Computed properties of Ca2CdO3 (C2/m)

This crystal was derived from Ca2CdO3 (Immm) by rearranging the Ca and Cd atoms into a pattern of space group C2/m.

How was it computed?
VASP relaxed the cell in HSE06, with PBE PAW potentials (O, Ca_sv, Cd), a 520 eV cutoff, Gaussian smearing of 0.02 eV, 25% exact exchange screened at 0.2 1/Å, and energies, forces and stresses corrected to twice the k-points along each axis by r2SCAN's change. A copy was also relaxed with r2SCAN (VASP) and the machine-learned potential SevenNet-l3i5.

Computing times, on virtual CPUs of a shared Intel Xeon server
Method | k-points | One run
HSE06 (VASP) | 3×3×3 | 9.8 min on 16 CPUs
r2SCAN (VASP) | 5×5×5 | 4.1 min on 4 CPUs
revTPSS (VASP) | 5×5×5 | 4.2 min on 6 CPUs
Hartree-Fock (VASP) | 3×3×3 | 12 min on 16 CPUs
HSE06+BSE (VASP) | 5×5×5 | 30 min on 16 CPUs
SevenNet-l3i5 | n/a | under 1 s on 1 CPU
One run is the wall time to compute the 12-atom cell from scratch, at fixed geometry with those k-points, plus any analysis of its bands, orbitals and charges, which differs between methods. Semilocal runs correct the energies, forces and stresses of HSE06 (VASP) for a coarse k-mesh, and a single run's time leaves them out. The time of a method with +BSE in its name includes its semilocal bands and screening, but not the run whose gap it borrows.

The HSE06 k-mesh is coarse, which can put its gap about 0.05 eV off.

What does the calculation predict?
Property | HSE06 | r2SCAN | SevenNet-l3i5
Band gap (eV) | 3.89 | 2.98 | n/a
Formation energy (eV/atom) | −2.391 | −2.600 | −2.336
Volume per atom (Å³) | 13.58 | 13.60 | 13.97
Bulk modulus (GPa) | n/a | n/a | 107

In HSE06 the gap is indirect; the conduction edge is mainly Cd s and O s. Hartree-Fock typically makes a semiconductor's gap 5.9 eV too wide. Hartree-Fock in the program VASP disagrees on the band gap, giving 12.18 eV. mTASK in the program VASP has no result, as it failed a test of convergence. Excitons were added by the Bethe-Salpeter equation (HSE06+BSE, in VASP), on r2SCAN bands moved rigidly to the gap of HSE06. The equation's k-mesh and limited bands can put its refractive index 5% off, or 10% near the absorption edge. HSE06's gap is often 1 to 3 eV too narrow in a wide-gap crystal, and about 1 eV in a thin film, which puts the excitons too low by as much, and an index up to 15% too high. In HSE06+BSE, the mean refractive index at 589 nm is 2.09.

What is known of its stability?
At 0 K, SevenNet-l3i5 finds no imaginary vibration at the zone centre.

Where are the atoms?
The crystal is monoclinic (C2/m). Its primitive cell in extended XYZ format, in Å:
12
Lattice="-1.6636 -2.3918 5.0835 1.7193 2.3918 5.065 -3.3494 4.7599 0.0184" pbc="T T T"
O -1.647 -0.017 5.076
O -1.646 4.777 5.076
O 0.053 2.375 6.773
O -3.329 2.385 6.791
O 0.044 2.383 3.383
O -3.357 2.377 3.401
Ca -1.628 2.38 8.466
Ca 0.019 0 3.383
Ca 0.037 0 6.746
Ca 0 0 0.02
Cd -1.665 2.38 1.705
Cd -1.647 2.38 5.079